NbCoPtSi2 (I-4m2)

This crystal was built from NbNi2Si2 (I4/mmm) by replacing 50% of the Ni by Co in an ordered pattern, then replacing Ni by Pt.

r2SCAN: meta-GGA DFT (our DFT code), gave the structure
HSE06: hybrid DFT (our DFT code), relaxed for itself
PBEsol: plane-wave DFT (our DFT code), relaxed for itself
PET-OMat-S: machine-learned potential, relaxed for itself

Computing times, on virtual CPUs of a shared AMD EPYC server
Method | k-points | One run
r2SCAN (our DFT code) | 10×10×10 | 54 s on 1 CPU
r2SCAN (VASP) | 10×10×10 | not given
PBEsol (our DFT code) | 10×10×10 | 36 s on 1 CPU
r2SCAN+rVV10 (VASP) | 10×10×10 | not given
TM (VASP) | 10×10×10 | not given
HSE12 (our DFT code) | 8×8×8 | 53 s on 4 CPUs
HSE06 (our DFT code) | 8×8×8 | 51 s on 4 CPUs
RPA@PBEsol (VASP) | n/a | not given
PET-OMat-S | n/a | under 1 s on 1 CPU
One run is the wall time to compute the 5-atom cell from scratch, at fixed geometry with those k-points, plus any analysis of its bands, orbitals and charges, which differs between methods. The RPA's time for a cell covers about twenty starts of its program, on the primitive cell and several k-meshes, which count as one run.

The properties listed below are for a state with no moment on Co. HSE06 tends to make a metal's bands too wide and its moments too large, so a GGA is often nearer to measurement. The density of states is a broadened average over interpolated bands, and can be 20% or more from the value at the Fermi level itself.

Property | Method and value
Formation energy (eV/atom) | r2SCAN gives −0.492, HSE06 gives −0.497, PBEsol gives −0.569, PET-OMat-S gives −0.514
Volume per atom (Å³) | r2SCAN gives 13.96, HSE06 gives 13.80, PBEsol gives 13.83, PET-OMat-S gives 14.25
Bulk modulus (GPa) | HSE06 gives 225, PBEsol gives 218, PET-OMat-S gives 192
Density of states at E_F (states/eV per atom) | r2SCAN gives 0.72, HSE06 gives 0.33, PBEsol gives 0.78
Shear modulus (GPa) | HSE06 gives 86, PBEsol gives 78, PET-OMat-S gives 72
Debye temperature from elasticity (K) | HSE06 gives 414, PBEsol gives 395, PET-OMat-S gives 380

It has no band gap in r2SCAN, and the states at the Fermi level are mainly Nb d and Co d. It has none in HSE12 or HSE06 either.

At 0 K, r2SCAN finds no imaginary vibration at the zone centre. The RPA's numerical error is about 5 meV per atom in a crystal with a clear gap and 15 in one without, or at times three times that, so it doesn't resolve smaller differences. Its formation energies count from magnetic elements whose own energies can be 0.1 to 0.2 eV per atom off. In RPA@PBEsol (VASP), at the r2SCAN geometry and so with some strain energy, this crystal's formation energy from the elements is −0.449 eV/atom.

The crystal is tetragonal (I-4m2). Its primitive cell in extended XYZ format, in Å:
5
Lattice="0 -3.6918 0 -3.6918 0 0 1.8459 -1.8459 -5.1199" pbc="T T T"
Si -1.846 -1.846 -1.141
Si 0 -3.692 -3.979
Co -1.846 -3.692 -2.56
Pt 0 -1.846 -2.56
Nb 0 0 0